Relaxed structures: Ga4TiO8

Hydrostatic pressure was applied to Ga4TiO8. The atoms and the lattice relaxed at each pressure.

Ga4TiO8 (C2/m), at 2 GPa, relaxed in r2SCAN (VASP):
{"group": "C2/m", "cell": {"a": 12.179, "b": 3.025, "c": 9.495, "beta": 124.38}, "sites": [["Ga", "4i", 0.037, 0.5, 0.7143], ["Ga", "4i", 0.2399, 0, 0.6352], ["O", "4i", 0.0597, 0.5, 0.9233], ["O", "4i", 0.1085, 0, 0.6899], ["O", "4i", 0.1449, 0.5, 0.4593], ["O", "4i", 0.1647, 0, 0.2212], ["Ti", "2a", 0, 0, 0]]}

Ga4TiO8 (C2/m), at 2 GPa, relaxed in PBEsol (VASP):
{"group": "C2/m", "cell": {"a": 12.189, "b": 3.02, "c": 9.479, "beta": 124.32}, "sites": [["Ga", "4i", 0.0366, 0.5, 0.7141], ["Ga", "4i", 0.2402, 0, 0.6359], ["O", "4i", 0.059, 0.5, 0.9232], ["O", "4i", 0.1088, 0, 0.6908], ["O", "4i", 0.145, 0.5, 0.4595], ["O", "4i", 0.1647, 0, 0.2205], ["Ti", "2a", 0, 0, 0]]}

Ga4TiO8 (C2/m), at 4 GPa, relaxed in r2SCAN (VASP):
{"group": "C2/m", "cell": {"a": 12.1, "b": 3.02, "c": 9.474, "beta": 124.45}, "sites": [["Ga", "4i", 0.0385, 0.5, 0.7162], ["Ga", "4i", 0.2398, 0, 0.6343], ["O", "4i", 0.0621, 0.5, 0.9257], ["O", "4i", 0.1096, 0, 0.6909], ["O", "4i", 0.1442, 0.5, 0.4588], ["O", "4i", 0.164, 0, 0.2222], ["Ti", "2a", 0, 0, 0]]}

Ga4TiO8 (C2/m), at 4 GPa, relaxed in PBEsol (VASP):
{"group": "C2/m", "cell": {"a": 12.098, "b": 3.013, "c": 9.458, "beta": 124.38}, "sites": [["Ga", "4i", 0.038, 0.5, 0.7161], ["Ga", "4i", 0.24, 0, 0.635], ["O", "4i", 0.0617, 0.5, 0.9258], ["O", "4i", 0.1099, 0, 0.6919], ["O", "4i", 0.1443, 0.5, 0.4591], ["O", "4i", 0.1639, 0, 0.2216], ["Ti", "2a", 0, 0, 0]]}

Ga4TiO8 (C2/m), at 6 GPa, relaxed in r2SCAN (VASP):
{"group": "C2/m", "cell": {"a": 11.991, "b": 3.015, "c": 9.468, "beta": 124.59}, "sites": [["Ga", "4i", 0.0408, 0.5, 0.7196], ["Ga", "4i", 0.2395, 0, 0.633], ["O", "4i", 0.0656, 0.5, 0.9294], ["O", "4i", 0.1114, 0, 0.6932], ["O", "4i", 0.143, 0.5, 0.4583], ["O", "4i", 0.1627, 0, 0.2239], ["Ti", "2a", 0, 0, 0]]}

Ga4TiO8 (C2/m), at 6 GPa, relaxed in PBEsol (VASP):
{"group": "C2/m", "cell": {"a": 12.027, "b": 3.006, "c": 9.43, "beta": 124.36}, "sites": [["Ga", "4i", 0.0387, 0.5, 0.7171], ["Ga", "4i", 0.2399, 0, 0.6344], ["O", "4i", 0.0633, 0.5, 0.9273], ["O", "4i", 0.1101, 0, 0.6918], ["O", "4i", 0.1439, 0.5, 0.459], ["O", "4i", 0.1634, 0, 0.2222], ["Ti", "2a", 0, 0, 0]]}
